NaBaAgGeS4 (I-4)

This crystal was built from NaBaAgSnS4 (I-4) by replacing Sn by Ge.

How was it computed?
The geometry is from PBEsol (VASP, 520 eV cutoff) under symmetry constraints. Values from the hybrid HSE06 (VASP), the machine-learned potential PET-OMat-S and SCAN+rVV10 (VASP) follow a separate relaxation.

Computing times, on virtual CPUs of a shared Intel Xeon server
Method | k-points | One run
PBEsol (VASP) | 5×5×5 | 2 min on 1 CPU
SCAN+rVV10 (VASP) | 5×5×5 | 3.3 min on 2 CPUs
DSH (VASP) | 3×3×3 | 4 min on 6 CPUs
HSE06 (VASP) | 3×3×3 | 2.7 min on 16 CPUs
PET-OMat-S | n/a | under 1 s on 1 CPU
One run is the wall time to compute the 8-atom cell from scratch, at fixed geometry with those k-points, plus any analysis of its bands, orbitals and charges, which differs between methods. One run of DSH (VASP) leaves out the run for its permittivity. Semilocal runs correct the energies, forces and stresses of HSE06 (VASP) for a coarse k-mesh, and a single run's time leaves them out.

The formation energy's elemental references include the S8 molecule. SCAN+rVV10 is the meta-GGA SCAN with nonlocal correlation for dispersion forces. SCAN+rVV10 typically makes a semiconductor's gap 0.8 eV too narrow. The HSE06 k-mesh is coarse, which can put its gap about 0.05 eV off.

Where are the atoms?
The crystal is tetragonal (I-4). Its primitive cell in POSCAR format:
NaBaAgGeS4
1.0
-3.4646 3.4646 3.9295
3.4646 -3.4646 3.9295
3.4646 3.4646 -3.9295
Na S Ag Ge Ba
1 4 1 1 1
Direct
0 0 0
0.7082 0.2304 0.1233
0.4151 0.2918 0.5222
0.107 0.5849 0.8767
0.7696 0.893 0.4778
0.5 0.5 0
0.75 0.25 0.5
0.25 0.75 0.5

Ge has 4 S at 2.23 Å.

What is known of its stability?
At 0 K, PBEsol finds no imaginary vibration at the zone centre, though PET-OMat-S finds a vibration that is very soft or unstable.

What does the calculation predict?
Property | PBEsol | HSE06 | PET-OMat-S | SCAN+rVV10
Band gap (eV) | 1.56 | 2.76 | n/a | 1.91
Formation energy (eV/atom) | −1.014 | −1.105 | −0.992 | −1.199
Volume per atom (Å³) | 23.58 | 24.53 | 25.07 | 23.90
Mean static permittivity | 11.6 | n/a | n/a | n/a
Bulk modulus (GPa) | 43 | n/a | 38 | n/a
Harmonic-mean electron mass (m_e) | n/a | n/a | n/a | 0.596

In PBEsol the gap is nearly direct; the valence edge is mainly S p and Ag d.